Relaxed structures: NiCo3Si8

Biaxial strain was applied to NiCo3Si8 in the (001) plane. Positive strain is tensile. Indices refer to the conventional cell of the ordered crystal (Cmmm). On the cubic axes of the simpler crystal in which Co and Ni aren't told apart, (001) is of the type {110}. The atoms and the rest of the lattice relaxed, so that the only stress is the imposed one.

NiCo3Si8 (Cmmm), -0.8% biaxial strain in the (001) plane, relaxed in r2SCAN (VASP):
{"group": "Cmmm", "cell": {"a": 7.474, "b": 10.561, "c": 3.784}, "sites": [["Co", "2d", 0, 0, 0.5], ["Co", "4e", 0.25, 0.25, 0], ["Ni", "2c", 0, 0.5, 0.5], ["Si", "4i", 0, 0.1236, 0], ["Si", "4i", 0, 0.3733, 0], ["Si", "8q", 0.2466, 0.1269, 0.5]]}

NiCo3Si8 (Cmmm), -0.8% biaxial strain in the (001) plane, relaxed in LDA (CP2K):
{"group": "Cmmm", "cell": {"a": 7.418, "b": 10.474, "c": 3.755}, "sites": [["Co", "2d", 0, 0, 0.5], ["Co", "4e", 0.25, 0.25, 0], ["Ni", "2c", 0, 0.5, 0.5], ["Si", "4i", 0, 0.1236, 0], ["Si", "4i", 0, 0.3734, 0], ["Si", "8q", 0.2467, 0.1268, 0.5]]}

NiCo3Si8 (Cmmm), -1.6% biaxial strain in the (001) plane, relaxed in r2SCAN (VASP):
{"group": "Cmmm", "cell": {"a": 7.413, "b": 10.476, "c": 3.808}, "sites": [["Co", "2d", 0, 0, 0.5], ["Co", "4e", 0.25, 0.25, 0], ["Ni", "2c", 0, 0.5, 0.5], ["Si", "4i", 0, 0.1227, 0], ["Si", "4i", 0, 0.3743, 0], ["Si", "8q", 0.2466, 0.1278, 0.5]]}

NiCo3Si8 (Cmmm), -1.6% biaxial strain in the (001) plane, relaxed in LDA (CP2K):
{"group": "Cmmm", "cell": {"a": 7.358, "b": 10.389, "c": 3.78}, "sites": [["Co", "2d", 0, 0, 0.5], ["Co", "4e", 0.25, 0.25, 0], ["Ni", "2c", 0, 0.5, 0.5], ["Si", "4i", 0, 0.1226, 0], ["Si", "4i", 0, 0.3744, 0], ["Si", "8q", 0.2467, 0.1277, 0.5]]}

NiCo3Si8 (Cmmm), -2.4% biaxial strain in the (001) plane, relaxed in r2SCAN (VASP):
{"group": "Cmmm", "cell": {"a": 7.353, "b": 10.391, "c": 3.832}, "sites": [["Co", "2d", 0, 0, 0.5], ["Co", "4e", 0.25, 0.25, 0], ["Ni", "2c", 0, 0.5, 0.5], ["Si", "4i", 0, 0.1218, 0], ["Si", "4i", 0, 0.3752, 0], ["Si", "8q", 0.2467, 0.1286, 0.5]]}

NiCo3Si8 (Cmmm), -2.4% biaxial strain in the (001) plane, relaxed in PBEsol (VASP):
{"group": "Cmmm", "cell": {"a": 7.358, "b": 10.39, "c": 3.835}, "sites": [["Co", "2d", 0, 0, 0.5], ["Co", "4e", 0.25, 0.25, 0], ["Ni", "2c", 0, 0.5, 0.5], ["Si", "4i", 0, 0.1218, 0], ["Si", "4i", 0, 0.3752, 0], ["Si", "8q", 0.2466, 0.1286, 0.5]]}

NiCo3Si8 (Cmmm), -2.4% biaxial strain in the (001) plane, relaxed in LDA (CP2K):
{"group": "Cmmm", "cell": {"a": 7.298, "b": 10.305, "c": 3.804}, "sites": [["Co", "2d", 0, 0, 0.5], ["Co", "4e", 0.25, 0.25, 0], ["Ni", "2c", 0, 0.5, 0.5], ["Si", "4i", 0, 0.1218, 0], ["Si", "4i", 0, 0.3753, 0], ["Si", "8q", 0.2468, 0.1285, 0.5]]}

NiCo3Si8 (Cmmm), -2.4% biaxial strain in the (001) plane, other dimensions held, relaxed in r2SCAN (VASP):
{"group": "Cmmm", "cell": {"a": 7.353, "b": 10.391, "c": 3.758}, "sites": [["Co", "2d", 0, 0, 0.5], ["Co", "4e", 0.25, 0.25, 0], ["Ni", "2c", 0, 0.5, 0.5], ["Si", "4i", 0, 0.123, 0], ["Si", "4i", 0, 0.3741, 0], ["Si", "8q", 0.2468, 0.1274, 0.5]]}

NiCo3Si8 (Cmmm), -2.4% biaxial strain in the (001) plane, other dimensions held, relaxed in PBEsol (VASP):
{"group": "Cmmm", "cell": {"a": 7.358, "b": 10.39, "c": 3.758}, "sites": [["Co", "2d", 0, 0, 0.5], ["Co", "4e", 0.25, 0.25, 0], ["Ni", "2c", 0, 0.5, 0.5], ["Si", "4i", 0, 0.123, 0], ["Si", "4i", 0, 0.374, 0], ["Si", "8q", 0.2468, 0.1274, 0.5]]}

NiCo3Si8 (Cmmm), -2.4% biaxial strain in the (001) plane, other dimensions held, relaxed in LDA (CP2K):
{"group": "Cmmm", "cell": {"a": 7.298, "b": 10.305, "c": 3.729}, "sites": [["Co", "2d", 0, 0, 0.5], ["Co", "4e", 0.25, 0.25, 0], ["Ni", "2c", 0, 0.5, 0.5], ["Si", "4i", 0, 0.123, 0], ["Si", "4i", 0, 0.3742, 0], ["Si", "8q", 0.2469, 0.1273, 0.5]]}
